Computed properties of LiAsO2 (P21/m)

LiAsO2 was modelled from CuBiO2 (P21/m) by replacing Cu by Li, then replacing Bi by As.

How was it computed?
Structure relaxed by HSE06+D3 in the program VASP. Also run on that structure: MS2 (GPAW) and TM (VASP). Relaxed separately: r2SCAN+D3(BJ) (VASP).

Computing times, on virtual CPUs of a shared Intel Xeon server
Method | k-points | One run
HSE06+D3 (VASP) | 4×6×3 | not given
r2SCAN+D3(BJ) (VASP) | 5×7×4 | not given
MS2 (GPAW) | 5×7×4 | 3.3 min on 2 CPUs
TM (VASP) | 5×7×4 | not given
PBE0 (VASP) | 3×4×2 | not given
HSE06+BSE (VASP) | 5×7×4 | not given
One run is the wall time to compute the 8-atom cell from scratch, at fixed geometry with those k-points, plus any analysis of its bands, orbitals and charges, which differs between methods. Semilocal runs correct the energies, forces and stresses of HSE06+D3 (VASP) for a coarse k-mesh, and a single run's time leaves them out. The time of a method with +BSE in its name includes its semilocal bands and screening, but not the run whose gap it borrows.

An atom moved by 1.7 Å as the cell relaxed, so its bonds may not be those that it was built with. The cell's proportions changed by 92% as it relaxed. A machine-learned potential finds that this structure, once disturbed, distorts and gains at least 43 meV per atom. HSE06+D3 (VASP): In tests on layered crystals, this functional mostly had a layer's own lattice within 1%, but put the layers 2 to 3% too far apart. TM is Tao and Mo's meta-GGA, which comes from an expansion of the density matrix. TM typically makes a semiconductor's gap 1.0 eV too narrow. The HSE06+D3 k-mesh is coarse, which can put its gap about 0.05 eV off.

Where are the atoms?
Monoclinic, P21/m (No. 11), with a = 5.246 Å, b = 2.873 Å, c = 7.107 Å, β = 101.5°
O 2e (0.494, 3/4, 0.242), 2e (0.133, 1/4, 0.376)
Li 2e (0.796, 1/4, 0.441)
As 2e (0.265, 1/4, 0.176)

Li has 3 O at 1.92 to 1.93 Å; As has 3 O at 1.70 to 1.87 Å.

What does the calculation predict?
Property | Method and value
Band gap (eV) | HSE06+D3 gives 3.89, r2SCAN+D3(BJ) gives 3.03, MS2 gives 2.92, TM gives 2.80
Formation energy (eV/atom) | r2SCAN+D3(BJ) gives −1.670
Volume per atom (Å³) | HSE06+D3 gives 13.12, r2SCAN+D3(BJ) gives 12.68
Harmonic-mean electron mass (m_e) | r2SCAN+D3(BJ) gives 0.827, TM gives 0.891

In HSE06+D3 the gap is indirect. The machine-learned potential MACE-MPA-0+D3(BJ) has no result, as it relaxes the crystal to another structure. Excitons were added by the Bethe-Salpeter equation (HSE06+BSE, in VASP), on r2SCAN bands moved rigidly to the gap of HSE06+D3. In tests, such excitons' binding energies lay 10 to 90% above those of published calculations. The ions are held still. In a polar crystal their screening weakens the real binding, at times severalfold if it is well under 1 eV. The equation's k-mesh and limited bands can put its refractive index 5% off, or 10% near the absorption edge. HSE06's gap is often 1 to 3 eV too narrow in a wide-gap crystal, and about 1 eV in a thin film, which puts the excitons too low by as much, and an index up to 15% too high. In HSE06+BSE, the lowest direct exciton's binding energy is 0.86 eV, the lowest bright exciton's energy is 3.27 eV and the mean refractive index at 589 nm is 2.13. The binding energy counts from the smallest direct gap, and that exciton is bright.

What is known of its stability?
At 0 K, rev-vdW-DF2 in the program VASP finds it unstable against strain, though local-orbital LDA in the program SIESTA finds no imaginary vibration at the zone centre.